Relaxed structures: Be2Zn3Se5

Films of Be2Zn3Se5 with (11-20) faces were cut to different thicknesses. Each has the bulk's composition, and bare surfaces. Indices refer to the conventional cell of the ordered crystal (R3m). On the cubic axes of the simpler crystal in which Be and Zn aren't told apart, (11-20) is of the type {110}. The in-plane lattice was held at the bulk's, and all atoms relaxed.

The (11-20) surface of Be2Zn3Se5 (R3m), 3.8 Å film, relaxed in HSE06:
20
Lattice="16.0763 0.0027 0 -0.9351 6.646 0 0 0 14.9213" pbc="T T F"
Se 14.953 1.312 6.196
Se 8.208 2.258 6.245
Se 11.136 5.106 6.194
Se 1.939 3.973 6.59
Se 4.666 6.395 6.625
Zn 12.846 0.556 7.105
Be 6.308 1.734 7.128
Zn 9.017 4.362 7.077
Zn -0.285 3.308 7.242
Be 2.665 5.9 7.258
Be 3.132 2.577 7.663
Zn -0.752 6.631 7.68
Zn 9.484 1.039 7.844
Zn 12.379 3.879 7.816
Be 5.841 5.057 7.793
Se 2.406 0.65 8.331
Se 5.134 3.072 8.296
Se 11.604 1.783 8.727
Se 14.486 4.635 8.726
Se 7.74 5.581 8.676

The (11-20) surface of Be2Zn3Se5 (R3m), 3.8 Å film, relaxed in PBEsol:
20
Lattice="15.924 0.0001 0 -0.9273 6.5905 0 0 0 14.9213" pbc="T T F"
Se 14.807 1.288 6.196
Se 8.144 2.262 6.238
Se 11.032 5.073 6.191
Se 1.906 3.92 6.564
Se 4.62 6.342 6.596
Zn 12.725 0.551 7.126
Be 6.257 1.724 7.141
Zn 8.943 4.338 7.102
Zn -0.292 3.269 7.247
Be 2.63 5.836 7.258
Be 3.094 2.541 7.663
Zn -0.756 6.564 7.674
Zn 9.407 1.043 7.819
Zn 12.261 3.846 7.795
Be 5.793 5.019 7.78
Se 5.084 3.047 8.325
Se 2.369 0.624 8.358
Se 11.495 1.777 8.73
Se 14.343 4.583 8.725
Se 7.68 5.557 8.684

The (11-20) surface of Be2Zn3Se5 (R3m), 3.8 Å film, relaxed in r2SCAN:
20
Lattice="16.0229 0.0004 0 -0.9329 6.6307 0 0 0 14.9213" pbc="T T F"
Se 14.896 1.306 6.204
Se 11.104 5.099 6.199
Se 8.2 2.264 6.251
Se 1.912 3.954 6.583
Se 4.649 6.378 6.618
Zn 12.805 0.551 7.116
Be 6.295 1.73 7.13
Zn 9.004 4.354 7.091
Zn -0.297 3.297 7.244
Be 2.643 5.881 7.254
Be 3.11 2.565 7.668
Zn -0.763 6.613 7.677
Zn 9.47 1.038 7.831
Zn 12.338 3.866 7.806
Be 5.829 5.046 7.791
Se 2.379 0.638 8.338
Se 5.115 3.063 8.303
Se 11.57 1.783 8.722
Se 14.429 4.622 8.717
Se 7.733 5.579 8.671

The (11-20) surface of Be2Zn3Se5 (R3m), 5.8 Å film, relaxed in HSE06:
30
Lattice="16.0763 0.0027 0 -0.9351 6.646 0 0 0 16.8426" pbc="T T F"
Se 15.195 1.051 6.241
Se 11.255 4.958 6.227
Se 8.193 2.224 6.269
Se 2.147 3.817 6.529
Se 4.693 6.368 6.545
Zn 12.912 0.532 6.764
Zn -0.164 3.247 6.83
Zn 8.979 4.43 6.753
Be 6.213 1.778 6.979
Be 2.659 5.867 7.039
Zn -0.032 0.22 8.421
Se 2.467 0.525 8.421
Zn 9.128 1.424 8.421
Se 11.611 1.739 8.421
Be 2.912 2.835 8.421
Se 5.156 3.079 8.421
Zn 12.077 4.159 8.421
Se 14.561 4.475 8.421
Be 5.518 5.403 8.421
Se 7.735 5.664 8.421
Be 2.659 5.867 9.804
Be 6.213 1.778 9.863
Zn -0.164 3.247 10.013
Zn 12.912 0.532 10.078
Zn 8.979 4.43 10.089
Se 2.147 3.817 10.313
Se 4.693 6.368 10.297
Se 15.195 1.051 10.602
Se 8.193 2.224 10.573
Se 11.255 4.958 10.616

The (11-20) surface of Be2Zn3Se5 (R3m), 5.8 Å film, relaxed in PBEsol:
30
Lattice="15.924 0.0001 0 -0.9273 6.5905 0 0 0 16.8426" pbc="T T F"
Se 11.16 4.915 6.236
Se 15.046 1.033 6.252
Se 8.142 2.206 6.272
Se 2.117 3.767 6.523
Se 4.654 6.307 6.536
Zn 12.792 0.518 6.82
Zn 8.916 4.386 6.805
Zn -0.166 3.203 6.883
Be 6.167 1.762 6.998
Be 2.625 5.81 7.055
Zn 15.873 0.236 8.421
Se 2.42 0.525 8.421
Zn 9.033 1.434 8.421
Se 11.489 1.746 8.421
Be 2.864 2.807 8.421
Se 5.101 3.063 8.421
Zn 11.952 4.147 8.421
Se 14.407 4.45 8.421
Be 5.454 5.359 8.421
Se 7.665 5.635 8.421
Be 6.167 1.762 9.845
Be 2.625 5.81 9.788
Zn 12.792 0.518 10.023
Zn -0.166 3.203 9.96
Zn 8.916 4.386 10.038
Se 2.117 3.767 10.32
Se 4.654 6.307 10.306
Se 15.046 1.033 10.59
Se 8.142 2.206 10.571
Se 11.16 4.915 10.606

The (11-20) surface of Be2Zn3Se5 (R3m), 5.8 Å film, relaxed in r2SCAN:
30
Lattice="16.0229 0.0004 0 -0.9329 6.6307 0 0 0 16.8426" pbc="T T F"
Se 11.223 4.95 6.237
Se 15.136 1.045 6.252
Se 8.189 2.229 6.275
Se 2.118 3.795 6.521
Se 4.675 6.351 6.535
Zn 12.873 0.522 6.796
Zn 8.968 4.418 6.783
Zn -0.173 3.227 6.858
Be 6.199 1.776 6.969
Be 2.637 5.847 7.025
Zn 15.981 0.222 8.421
Se 2.441 0.512 8.421
Zn 9.108 1.433 8.421
Se 11.574 1.745 8.421
Be 2.89 2.821 8.421
Se 5.14 3.069 8.421
Zn 12.036 4.156 8.421
Se 14.504 4.467 8.421
Be 5.502 5.393 8.421
Se 7.724 5.665 8.421
Be 2.637 5.847 9.817
Be 6.199 1.776 9.874
Zn 12.873 0.522 10.047
Zn -0.173 3.227 9.985
Zn 8.968 4.418 10.06
Se 2.118 3.795 10.322
Se 4.675 6.351 10.307
Se 15.136 1.045 10.591
Se 8.189 2.229 10.567
Se 11.223 4.95 10.606

The (11-20) surface of Be2Zn3Se5 (R3m), 7.7 Å film, relaxed in HSE06:
40
Lattice="16.0763 0.0027 0 -0.9351 6.646 0 0 0 18.7638" pbc="T T F"
Se 15.21 1.056 6.135
Se 11.243 4.961 6.127
Se 8.153 2.239 6.192
Se 2.16 3.804 6.586
Se 4.707 6.357 6.615
Zn 12.966 0.487 6.787
Zn 9.004 4.395 6.795
Zn -0.134 3.19 6.921
Be 6.234 1.763 7.059
Be 2.697 5.833 7.162
Zn 0.032 0.161 8.222
Zn 9.215 1.363 8.202
Zn 12.147 4.097 8.217
Se 11.661 1.701 8.409
Be 2.932 2.783 8.401
Be 5.569 5.352 8.403
Se 2.497 0.494 8.476
Se 5.171 3.05 8.473
Se 14.596 4.445 8.462
Se 7.78 5.631 8.456
Se 15.064 1.122 10.302
Se 8.247 2.308 10.308
Se 2.03 3.817 10.288
Se 4.704 6.373 10.291
Be 6.036 2.029 10.361
Se 11.193 5.024 10.354
Be 2.465 6.105 10.363
Zn 12.615 0.774 10.547
Zn -0.435 3.484 10.542
Zn 8.748 4.686 10.562
Be 3.165 2.51 11.602
Be 5.766 5.086 11.705
Zn -0.601 6.513 11.843
Zn 9.471 1.072 11.969
Zn 12.499 3.81 11.977
Se 5.175 3.034 12.149
Se 2.628 0.481 12.178
Se 11.71 1.638 12.637
Se 14.742 4.379 12.629
Se 7.686 5.562 12.572

The (11-20) surface of Be2Zn3Se5 (R3m), 7.7 Å film, relaxed in PBEsol:
40
Lattice="15.924 0.0001 0 -0.9273 6.5905 0 0 0 18.7638" pbc="T T F"
Se 11.149 4.916 6.146
Se 15.06 1.038 6.156
Se 8.103 2.221 6.201
Se 2.127 3.755 6.585
Se 4.669 6.295 6.609
Zn 12.851 0.467 6.851
Zn 8.945 4.345 6.854
Zn -0.139 3.144 6.979
Be 6.192 1.744 7.083
Be 2.665 5.774 7.181
Zn 0.015 0.173 8.235
Zn 9.129 1.368 8.213
Zn 12.025 4.075 8.23
Se 11.548 1.699 8.427
Be 2.885 2.757 8.411
Be 5.512 5.307 8.409
Se 2.453 0.491 8.484
Se 5.118 3.03 8.481
Se 14.447 4.415 8.477
Se 7.716 5.596 8.469
Se 14.91 1.12 10.287
Se 8.179 2.301 10.295
Se 1.99 3.787 10.28
Se 11.084 4.994 10.337
Se 4.654 6.325 10.283
Be 5.975 2.012 10.355
Be 2.421 6.052 10.353
Zn 12.488 0.78 10.534
Zn -0.449 3.468 10.529
Zn 8.665 4.663 10.551
Be 3.128 2.479 11.583
Be 5.728 5.039 11.68
Zn -0.603 6.439 11.785
Zn 9.409 1.05 11.909
Zn 12.387 3.762 11.913
Se 2.591 0.46 12.179
Se 5.133 3 12.155
Se 11.612 1.621 12.618
Se 14.597 4.333 12.608
Se 7.639 5.516 12.563

The (11-20) surface of Be2Zn3Se5 (R3m), 7.7 Å film, relaxed in r2SCAN:
40
Lattice="16.0229 0.0004 0 -0.9329 6.6307 0 0 0 18.7638" pbc="T T F"
Se 11.214 4.951 6.145
Se 15.149 1.049 6.153
Se 8.154 2.241 6.202
Se 2.128 3.785 6.575
Se 4.689 6.339 6.602
Zn 12.927 0.475 6.822
Zn 8.996 4.379 6.827
Zn -0.147 3.171 6.947
Be 6.222 1.759 7.049
Be 2.673 5.816 7.144
Zn 0.02 0.165 8.232
Zn 9.195 1.37 8.212
Zn 12.106 4.092 8.228
Se 11.626 1.705 8.415
Be 2.91 2.771 8.393
Be 5.555 5.34 8.395
Se 2.471 0.484 8.472
Se 5.154 3.041 8.468
Se 14.541 4.436 8.465
Se 7.77 5.628 8.457
Se 15.008 1.121 10.299
Se 8.236 2.313 10.307
Se 2.005 3.8 10.292
Se 11.159 5.02 10.348
Se 4.688 6.356 10.296
Be 6.021 2.025 10.369
Be 2.443 6.086 10.371
Zn 12.573 0.777 10.536
Zn -0.447 3.48 10.532
Zn 8.728 4.685 10.552
Be 3.139 2.5 11.62
Be 5.756 5.074 11.715
Zn -0.613 6.486 11.817
Zn 9.463 1.064 11.936
Zn 12.46 3.79 11.942
Se 2.594 0.469 12.189
Se 5.156 3.024 12.162
Se 11.681 1.635 12.619
Se 14.683 4.364 12.61
Se 7.687 5.556 12.561
